Relaxed structures: VMn2Zn

In VMn2Zn, a fraction x of the Zn atoms was replaced by Cd. Every composition used one cell of 12 atoms with 3 of these sites, and the atoms and the lattice relaxed.

V3Mn6Zn2Cd (Cmmm), spin-polarized, relaxed in PBEsol (doubtful):
{"group": "Cmmm", "cell": {"a": 4.146, "b": 12.436, "c": 5.857}, "sites": [["Cd", "2d", 0, 0, 0.5], ["Mn", "4l", 0, 0.5, 0.2217], ["Mn", "8n", 0, 0.171, 0.229], ["V", "2a", 0, 0, 0], ["V", "4i", 0, 0.3332, 0], ["Zn", "4j", 0, 0.3339, 0.5]]}

V3Mn6ZnCd2 (Cmmm), spin-polarized, relaxed in PBEsol (doubtful):
{"group": "Cmmm", "cell": {"a": 4.166, "b": 12.494, "c": 6.048}, "sites": [["Cd", "4j", 0, 0.3339, 0.5], ["Mn", "4l", 0, 0.5, 0.2198], ["Mn", "8n", 0, 0.1629, 0.2154], ["V", "2a", 0, 0, 0], ["V", "4i", 0, 0.3334, 0], ["Zn", "2d", 0, 0, 0.5]]}

VMn2Cd (Cmmm), spin-polarized, relaxed in r2SCAN (doubtful):
{"group": "Cmmm", "cell": {"a": 4.46, "b": 4.462, "c": 6.437}, "sites": [["Cd", "2d", 0, 0, 0.5], ["Mn", "4l", 0, 0.5, 0.2182], ["V", "2a", 0, 0, 0]]}

VMn2Cd (Cmmm), spin-polarized, relaxed in PBEsol (doubtful):
{"group": "Cmmm", "cell": {"a": 4.172, "b": 4.173, "c": 6.272}, "sites": [["Cd", "2d", 0, 0, 0.5], ["Mn", "4l", 0, 0.5, 0.2077], ["V", "2a", 0, 0, 0]]}
